Relaxed structures: MgAu2ZnAl

In MgAu2ZnAl, every Mg atom was replaced by Li or In. Each began in the structure of MgAu2ZnAl, and the atoms and the lattice relaxed within its symmetry.

MgAu2ZnAl (P3m1), relaxed in PBEsol+D3(BJ) (GPAW):
{"group": "P3m1", "cell": {"a": 4.374, "c": 5.195}, "sites": [["Al", "1c", "2/3", "1/3", 0.363], ["Au", "1b", "1/3", "2/3", 0.1799], ["Au", "1c", "2/3", "1/3", 0.8434], ["Mg", "1a", 0, 0, 0.9947], ["Zn", "1b", "1/3", "2/3", 0.6628]]}

MgAu2ZnAl (P3m1), relaxed in r2SCAN-L (VASP):
{"group": "P3m1", "cell": {"a": 4.455, "c": 5.299}, "sites": [["Al", "1c", "2/3", "1/3", 0.3555], ["Au", "1b", "1/3", "2/3", 0.1854], ["Au", "1c", "2/3", "1/3", 0.8335], ["Mg", "1a", 0, 0, 0.0021], ["Zn", "1b", "1/3", "2/3", 0.6671]]}

MgAu2ZnAl (P3m1), relaxed in LAK (VASP):
{"group": "P3m1", "cell": {"a": 4.492, "c": 5.343}, "sites": [["Al", "1c", "2/3", "1/3", 0.352], ["Au", "1b", "1/3", "2/3", 0.1862], ["Au", "1c", "2/3", "1/3", 0.8293], ["Mg", "1a", 0, 0, 0.011], ["Zn", "1b", "1/3", "2/3", 0.6652]]}

MgAu2ZnAl (P3m1), relaxed in HSE06 (our DFT code):
{"group": "P3m1", "cell": {"a": 4.488, "c": 5.221}, "sites": [["Al", "1c", "2/3", "1/3", 0.3618], ["Au", "1b", "1/3", "2/3", 0.1746], ["Au", "1c", "2/3", "1/3", 0.8466], ["Mg", "1a", 0, 0, 0.0006], ["Zn", "1b", "1/3", "2/3", 0.6602]]}

MgAu2ZnAl (P3m1), relaxed in LDA (SIESTA):
{"group": "P3m1", "cell": {"a": 4.406, "c": 5.17}, "sites": [["Al", "1c", "2/3", "1/3", 0.366], ["Au", "1b", "1/3", "2/3", 0.1793], ["Au", "1c", "2/3", "1/3", 0.8481], ["Mg", "1a", 0, 0, 0.9852], ["Zn", "1b", "1/3", "2/3", 0.6651]]}

LiAu2ZnAl (P3m1), relaxed in PBEsol (our DFT code):
{"group": "P3m1", "cell": {"a": 4.302, "c": 5.19}, "sites": [["Al", "1c", "2/3", "1/3", 0.3644], ["Au", "1b", "1/3", "2/3", 0.1763], ["Au", "1c", "2/3", "1/3", 0.8511], ["Li", "1a", 0, 0, 0.9884], ["Zn", "1b", "1/3", "2/3", 0.6635]]}

LiAu2ZnAl (P3m1), relaxed in PBEsol+D3(BJ) (GPAW):
{"group": "P3m1", "cell": {"a": 4.234, "c": 5.181}, "sites": [["Al", "1c", "2/3", "1/3", 0.3662], ["Au", "1b", "1/3", "2/3", 0.176], ["Au", "1c", "2/3", "1/3", 0.8508], ["Li", "1a", 0, 0, 0.9894], ["Zn", "1b", "1/3", "2/3", 0.6613]]}

LiAu2ZnAl (P3m1), relaxed in r2SCAN-L (VASP):
{"group": "P3m1", "cell": {"a": 4.362, "c": 5.232}, "sites": [["Al", "1c", "2/3", "1/3", 0.3601], ["Au", "1b", "1/3", "2/3", 0.1794], ["Au", "1c", "2/3", "1/3", 0.8452], ["Li", "1a", 0, 0, 0.9938], ["Zn", "1b", "1/3", "2/3", 0.6651]]}

LiAu2ZnAl (P3m1), relaxed in LAK (VASP):
{"group": "P3m1", "cell": {"a": 4.413, "c": 5.284}, "sites": [["Al", "1c", "2/3", "1/3", 0.3544], ["Au", "1b", "1/3", "2/3", 0.1845], ["Au", "1c", "2/3", "1/3", 0.8369], ["Li", "1a", 0, 0, 0.0004], ["Zn", "1b", "1/3", "2/3", 0.6675]]}

LiAu2ZnAl (P3m1), relaxed in HSE06 (our DFT code):
{"group": "P3m1", "cell": {"a": 4.336, "c": 5.243}, "sites": [["Al", "1c", "2/3", "1/3", 0.364], ["Au", "1b", "1/3", "2/3", 0.1743], ["Au", "1c", "2/3", "1/3", 0.8512], ["Li", "1a", 0, 0, 0.9936], ["Zn", "1b", "1/3", "2/3", 0.6605]]}

LiAu2ZnAl (P3m1), relaxed in LDA (SIESTA):
{"group": "P3m1", "cell": {"a": 4.253, "c": 5.166}, "sites": [["Al", "1c", "2/3", "1/3", 0.3709], ["Au", "1b", "1/3", "2/3", 0.1771], ["Au", "1c", "2/3", "1/3", 0.857], ["Li", "1a", 0, 0, 0.9738], ["Zn", "1b", "1/3", "2/3", 0.6649]]}

InAu2ZnAl (P3m1), unstable to distortion according to a learned potential, relaxed in PBEsol (our DFT code):
{"group": "P3m1", "cell": {"a": 4.421, "c": 5.589}, "sites": [["Al", "1c", "2/3", "1/3", 0.3451], ["Au", "1b", "1/3", "2/3", 0.2228], ["Au", "1c", "2/3", "1/3", 0.7932], ["In", "1a", 0, 0, 0.0033], ["Zn", "1b", "1/3", "2/3", 0.6794]]}

InAu2ZnAl (P3m1), unstable to distortion according to a learned potential, relaxed in PBEsol+D3(BJ) (GPAW):
{"group": "P3m1", "cell": {"a": 4.394, "c": 5.46}, "sites": [["Al", "1c", "2/3", "1/3", 0.3455], ["Au", "1b", "1/3", "2/3", 0.2171], ["Au", "1c", "2/3", "1/3", 0.7997], ["In", "1a", 0, 0, 0.0025], ["Zn", "1b", "1/3", "2/3", 0.6789]]}

InAu2ZnAl (P3m1), unstable to distortion according to a learned potential, relaxed in LAK (VASP):
{"group": "P3m1", "cell": {"a": 4.485, "c": 5.896}, "sites": [["Al", "1c", "2/3", "1/3", 0.3396], ["Au", "1b", "1/3", "2/3", 0.2381], ["Au", "1c", "2/3", "1/3", 0.7715], ["In", "1a", 0, 0, 0.0126], ["Zn", "1b", "1/3", "2/3", 0.6819]]}

InAu2ZnAl (P3m1), unstable to distortion according to a learned potential, relaxed in HSE06 (our DFT code):
{"group": "P3m1", "cell": {"a": 4.468, "c": 5.591}, "sites": [["Al", "1c", "2/3", "1/3", 0.3469], ["Au", "1b", "1/3", "2/3", 0.2176], ["Au", "1c", "2/3", "1/3", 0.7976], ["In", "1a", 0, 0, 0.006], ["Zn", "1b", "1/3", "2/3", 0.6755]]}

InAu2ZnAl (P3m1), unstable to distortion according to a learned potential, relaxed in LDA (SIESTA):
{"group": "P3m1", "cell": {"a": 4.433, "c": 5.413}, "sites": [["Al", "1c", "2/3", "1/3", 0.3483], ["Au", "1b", "1/3", "2/3", 0.2137], ["Au", "1c", "2/3", "1/3", 0.8044], ["In", "1a", 0, 0, 0.9986], ["Zn", "1b", "1/3", "2/3", 0.6789]]}

LiAu2ZnAl (P3m1), held on the lattice of MgAu2ZnAl, relaxed in r2SCAN (our DFT code):
{"group": "P3m1", "cell": {"a": 4.446, "c": 5.248}, "sites": [["Al", "1c", "2/3", "1/3", 0.3571], ["Au", "1b", "1/3", "2/3", 0.181], ["Au", "1c", "2/3", "1/3", 0.8438], ["Li", "1a", 0, 0, 0.9931], ["Zn", "1b", "1/3", "2/3", 0.6687]]}

LiAu2ZnAl (P3m1), held on the lattice of MgAu2ZnAl, relaxed in PBEsol (our DFT code):
{"group": "P3m1", "cell": {"a": 4.433, "c": 5.227}, "sites": [["Al", "1c", "2/3", "1/3", 0.359], ["Au", "1b", "1/3", "2/3", 0.1793], ["Au", "1c", "2/3", "1/3", 0.8475], ["Li", "1a", 0, 0, 0.9896], ["Zn", "1b", "1/3", "2/3", 0.6684]]}

LiAu2ZnAl (P3m1), held on the lattice of MgAu2ZnAl, relaxed in PBEsol+D3(BJ) (GPAW):
{"group": "P3m1", "cell": {"a": 4.374, "c": 5.195}, "sites": [["Al", "1c", "2/3", "1/3", 0.3613], ["Au", "1b", "1/3", "2/3", 0.1783], ["Au", "1c", "2/3", "1/3", 0.8485], ["Li", "1a", 0, 0, 0.9891], ["Zn", "1b", "1/3", "2/3", 0.6665]]}

LiAu2ZnAl (P3m1), held on the lattice of MgAu2ZnAl, relaxed in LAK (VASP):
{"group": "P3m1", "cell": {"a": 4.493, "c": 5.343}, "sites": [["Al", "1c", "2/3", "1/3", 0.3507], ["Au", "1b", "1/3", "2/3", 0.1877], ["Au", "1c", "2/3", "1/3", 0.8323], ["Li", "1a", 0, 0, 0.0036], ["Zn", "1b", "1/3", "2/3", 0.6693]]}

LiAu2ZnAl (P3m1), held on the lattice of MgAu2ZnAl, relaxed in HSE06 (our DFT code):
{"group": "P3m1", "cell": {"a": 4.486, "c": 5.225}, "sites": [["Al", "1c", "2/3", "1/3", 0.3584], ["Au", "1b", "1/3", "2/3", 0.1751], ["Au", "1c", "2/3", "1/3", 0.8487], ["Li", "1a", 0, 0, 0.9974], ["Zn", "1b", "1/3", "2/3", 0.6641]]}

LiAu2ZnAl (P3m1), held on the lattice of MgAu2ZnAl, relaxed in LDA (SIESTA):
{"group": "P3m1", "cell": {"a": 4.406, "c": 5.17}, "sites": [["Al", "1c", "2/3", "1/3", 0.3666], ["Au", "1b", "1/3", "2/3", 0.1784], ["Au", "1c", "2/3", "1/3", 0.8562], ["Li", "1a", 0, 0, 0.9729], ["Zn", "1b", "1/3", "2/3", 0.6697]]}
